Relaxed structures: Fe3Co3NiPd2

Films of Fe3Co3NiPd2 with (10-10) faces were cut to different thicknesses. Each has the bulk's composition, and bare surfaces. Indices refer to the conventional cell of the ordered crystal (P31m). On the hexagonal axes of the simpler crystal in which Ni and Pd aren't told apart, (10-10) is of the type {11-20}. The in-plane lattice was held at the bulk's, and all atoms relaxed.

The (10-10) surface of Fe3Co3NiPd2 (P31m), 3.8 Å film, spin-polarized, relaxed in PBEsol:
9
Lattice="6.2292 0 0 0 4.4355 0 0 0 15.5608" pbc="T T F"
Pd 0.013 4.421 6.453
Fe 4.12 1.494 6.627
Co 2.111 2.941 6.696
Co 2.08 0.77 7.78
Ni 6.203 2.198 7.78
Fe 4.147 3.715 7.78
Fe 4.12 1.494 8.934
Co 2.111 2.941 8.865
Pd 0.013 4.421 9.107

The (10-10) surface of Fe3Co3NiPd2 (P31m), 7.7 Å film, spin-polarized, relaxed in PBEsol:
18
Lattice="6.2292 0 0 0 4.4355 0 0 0 19.4021" pbc="T T F"
Pd 6.205 4.432 6.38
Fe 4.064 1.514 6.663
Co 2.046 3.01 6.858
Co 2.115 0.796 7.748
Ni 6.181 2.177 7.726
Fe 4.138 3.697 7.762
Pd 0.043 4.389 9.012
Fe 4.165 1.457 9.068
Co 2.188 2.923 9.14
Co 2.188 0.705 10.262
Fe 4.165 3.675 10.334
Pd 0.043 2.171 10.39
Fe 4.138 1.48 11.64
Co 2.115 3.014 11.654
Ni 6.181 4.395 11.676
Co 2.046 0.793 12.544
Fe 4.064 3.732 12.739
Pd 6.205 2.214 13.022

The (10-10) surface of Fe3Co3NiPd2 (P31m), 11.5 Å film, spin-polarized, relaxed in PBEsol:
27
Lattice="6.2292 0 0 0 4.4355 0 0 0 23.2433" pbc="T T F"
Pd 0 0.003 6.38
Fe 4.063 1.486 6.662
Co 2.068 3.011 6.886
Ni 6.177 2.186 7.691
Co 2.114 0.803 7.819
Fe 4.149 3.688 7.759
Pd 0.024 4.408 9
Fe 4.138 1.463 9.054
Co 2.176 2.937 9.171
Pd 0.002 2.195 10.33
Fe 4.123 3.697 10.349
Co 2.125 0.736 10.381
Fe 4.083 1.453 11.622
Co 2.125 3.002 11.622
Ni 6.225 4.416 11.622
Co 2.125 0.736 12.862
Pd 0.002 2.195 12.913
Fe 4.123 3.697 12.894
Co 2.176 2.937 14.073
Fe 4.138 1.463 14.189
Pd 0.024 4.408 14.243
Co 2.114 0.803 15.425
Fe 4.149 3.688 15.484
Ni 6.177 2.186 15.552
Co 2.068 3.011 16.357
Fe 4.063 1.486 16.581
Pd 0 0.003 16.863

The (10-10) surface of Fe3Co3NiPd2 (P31m), 15.4 Å film, spin-polarized, relaxed in PBEsol:
36
Lattice="6.2292 0 0 0 4.4355 0 0 0 27.0846" pbc="T T F"
Pd 0.053 4.414 6.363
Fe 4.097 1.455 6.622
Co 2.106 2.979 6.915
Ni 6.201 2.163 7.666
Fe 4.193 3.667 7.731
Co 2.161 0.779 7.833
Fe 4.172 1.447 9.014
Pd 0.062 4.397 8.981
Co 2.224 2.912 9.213
Pd 0.017 2.195 10.313
Fe 4.141 3.712 10.319
Co 2.13 0.694 10.426
Ni 6.185 0.007 11.59
Fe 4.047 1.514 11.565
Co 2.087 2.99 11.715
Co 2.031 0.764 12.891
Pd 6.136 2.247 12.894
Fe 4.02 3.802 12.874
Pd 6.136 0.029 14.19
Fe 4.02 1.584 14.21
Co 2.031 2.982 14.193
Co 2.087 0.772 15.369
Ni 6.185 2.225 15.495
Fe 4.047 3.732 15.519
Co 2.13 2.912 16.659
Fe 4.141 1.494 16.766
Pd 0.017 4.413 16.771
Co 2.224 0.694 17.871
Pd 0.062 2.179 18.104
Fe 4.172 3.664 18.07
Co 2.161 2.996 19.252
Fe 4.193 1.449 19.354
Ni 6.201 4.381 19.419
Co 2.106 0.761 20.17
Fe 4.097 3.673 20.462
Pd 0.053 2.196 20.721
